Relaxed structures: Ba2ZnAl

In Ba2ZnAl, every Al atom was replaced by Mg, Ga, Cd or Sn. Each began in the structure of Ba2ZnAl, and the atoms and the lattice relaxed within its symmetry.

Ba2ZnAl (Imm2), relaxed in LDA (SIESTA) (doubtful: the k-mesh, or the interpolation on it, may be too coarse):
{"group": "Imm2", "cell": {"a": 3.938, "b": 5.595, "c": 10.629}, "sites": [["Al", "2b", 0, 0.5, 0.2246], ["Ba", "2a", 0, 0, 0.9995], ["Ba", "2b", 0, 0.5, 0.8145], ["Zn", "2a", 0, 0, 0.5715]]}

Ba2ZnMg (Imm2), relaxed in PBEsol (our DFT code):
{"group": "Imm2", "cell": {"a": 3.92, "b": 5.868, "c": 11.854}, "sites": [["Ba", "2a", 0, 0, 0.0095], ["Ba", "2b", 0, 0.5, 0.8214], ["Mg", "2b", 0, 0.5, 0.2231], ["Zn", "2a", 0, 0, 0.5561]]}

Ba2ZnMg (Imm2), relaxed in HSE06 (our DFT code):
{"group": "Imm2", "cell": {"a": 3.984, "b": 6.073, "c": 12.381}, "sites": [["Ba", "2a", 0, 0, 0.0093], ["Ba", "2b", 0, 0.5, 0.8217], ["Mg", "2b", 0, 0.5, 0.2238], ["Zn", "2a", 0, 0, 0.5552]]}

Ba2ZnMg (Imm2), relaxed in LDA (SIESTA):
{"group": "Imm2", "cell": {"a": 3.906, "b": 5.692, "c": 11.245}, "sites": [["Ba", "2a", 0, 0, 0.0089], ["Ba", "2b", 0, 0.5, 0.8187], ["Mg", "2b", 0, 0.5, 0.2265], ["Zn", "2a", 0, 0, 0.556]]}

Ba2ZnGa (Imm2), relaxed in PBEsol (our DFT code) (doubtful: the k-mesh, or the interpolation on it, may be too coarse):
{"group": "Imm2", "cell": {"a": 3.928, "b": 5.584, "c": 10.865}, "sites": [["Ba", "2a", 0, 0, 0.9948], ["Ba", "2b", 0, 0.5, 0.8104], ["Ga", "2b", 0, 0.5, 0.2266], ["Zn", "2a", 0, 0, 0.5784]]}

Ba2ZnGa (Imm2), relaxed in HSE06 (our DFT code) (doubtful: the k-mesh, or the interpolation on it, may be too coarse):
{"group": "Imm2", "cell": {"a": 3.946, "b": 5.703, "c": 11.545}, "sites": [["Ba", "2a", 0, 0, 0.9938], ["Ba", "2b", 0, 0.5, 0.8081], ["Ga", "2b", 0, 0.5, 0.2299], ["Zn", "2a", 0, 0, 0.5783]]}

Ba2ZnGa (Imm2), relaxed in LDA (SIESTA) (doubtful: the k-mesh, or the interpolation on it, may be too coarse):
{"group": "Imm2", "cell": {"a": 3.897, "b": 5.526, "c": 10.499}, "sites": [["Ba", "2a", 0, 0, 0.9962], ["Ba", "2b", 0, 0.5, 0.8109], ["Ga", "2b", 0, 0.5, 0.2286], ["Zn", "2a", 0, 0, 0.5743]]}

Ba2ZnCd (Imm2), relaxed in PBEsol (our DFT code) (doubtful: the k-mesh, or the interpolation on it, may be too coarse):
{"group": "Imm2", "cell": {"a": 3.934, "b": 5.717, "c": 11.462}, "sites": [["Ba", "2a", 0, 0, 0.0025], ["Ba", "2b", 0, 0.5, 0.8144], ["Cd", "2b", 0, 0.5, 0.2288], ["Zn", "2a", 0, 0, 0.5644]]}

Ba2ZnCd (Imm2), relaxed in HSE06 (our DFT code) (doubtful: the k-mesh, or the interpolation on it, may be too coarse):
{"group": "Imm2", "cell": {"a": 4.183, "b": 5.893, "c": 11.572}, "sites": [["Ba", "2a", 0, 0, 0.0023], ["Ba", "2b", 0, 0.5, 0.8132], ["Cd", "2b", 0, 0.5, 0.2264], ["Zn", "2a", 0, 0, 0.5682]]}

Ba2ZnCd (Imm2), relaxed in LDA (SIESTA) (doubtful: it relaxed to a cell whose proportions differ from the given one's by over 8%):
{"group": "Imm2", "cell": {"a": 4.07, "b": 5.556, "c": 10.553}, "sites": [["Ba", "2a", 0, 0, 0.003], ["Ba", "2b", 0, 0.5, 0.8121], ["Cd", "2b", 0, 0.5, 0.2287], ["Zn", "2a", 0, 0, 0.5664]]}

Ba2ZnSn (Imm2), relaxed in PBEsol (our DFT code):
{"group": "Imm2", "cell": {"a": 4.297, "b": 5.509, "c": 10.792}, "sites": [["Ba", "2a", 0, 0, 0.0023], ["Ba", "2b", 0, 0.5, 0.8107], ["Sn", "2b", 0, 0.5, 0.2252], ["Zn", "2a", 0, 0, 0.5719]]}

Ba2ZnSn (Imm2), relaxed in HSE06 (our DFT code):
{"group": "Imm2", "cell": {"a": 4.413, "b": 5.567, "c": 11.219}, "sites": [["Ba", "2a", 0, 0, 0.0006], ["Ba", "2b", 0, 0.5, 0.8067], ["Sn", "2b", 0, 0.5, 0.2253], ["Zn", "2a", 0, 0, 0.5776]]}

Ba2ZnSn (Imm2), relaxed in LDA (SIESTA):
{"group": "Imm2", "cell": {"a": 4.292, "b": 5.474, "c": 10.374}, "sites": [["Ba", "2a", 0, 0, 0.0038], ["Ba", "2b", 0, 0.5, 0.811], ["Sn", "2b", 0, 0.5, 0.228], ["Zn", "2a", 0, 0, 0.5673]]}

Ba2ZnMg (Imm2), held on the lattice of Ba2ZnAl, relaxed in r2SCAN (our DFT code):
{"group": "Imm2", "cell": {"a": 4.066, "b": 5.781, "c": 11.117}, "sites": [["Ba", "2a", 0, 0, 0.0056], ["Ba", "2b", 0, 0.5, 0.8195], ["Mg", "2b", 0, 0.5, 0.2221], ["Zn", "2a", 0, 0, 0.5629]]}

Ba2ZnMg (Imm2), held on the lattice of Ba2ZnAl, relaxed in PBEsol (our DFT code):
{"group": "Imm2", "cell": {"a": 3.964, "b": 5.657, "c": 10.946}, "sites": [["Ba", "2a", 0, 0, 0.0072], ["Ba", "2b", 0, 0.5, 0.8176], ["Mg", "2b", 0, 0.5, 0.2265], ["Zn", "2a", 0, 0, 0.5589]]}

Ba2ZnMg (Imm2), held on the lattice of Ba2ZnAl, relaxed in HSE06 (our DFT code):
{"group": "Imm2", "cell": {"a": 3.975, "b": 5.783, "c": 11.573}, "sites": [["Ba", "2a", 0, 0, 0.0062], ["Ba", "2b", 0, 0.5, 0.8192], ["Mg", "2b", 0, 0.5, 0.2246], ["Zn", "2a", 0, 0, 0.5601]]}

Ba2ZnMg (Imm2), held on the lattice of Ba2ZnAl, relaxed in LDA (SIESTA):
{"group": "Imm2", "cell": {"a": 3.937, "b": 5.594, "c": 10.632}, "sites": [["Ba", "2a", 0, 0, 0.0079], ["Ba", "2b", 0, 0.5, 0.8153], ["Mg", "2b", 0, 0.5, 0.2286], ["Zn", "2a", 0, 0, 0.5583]]}
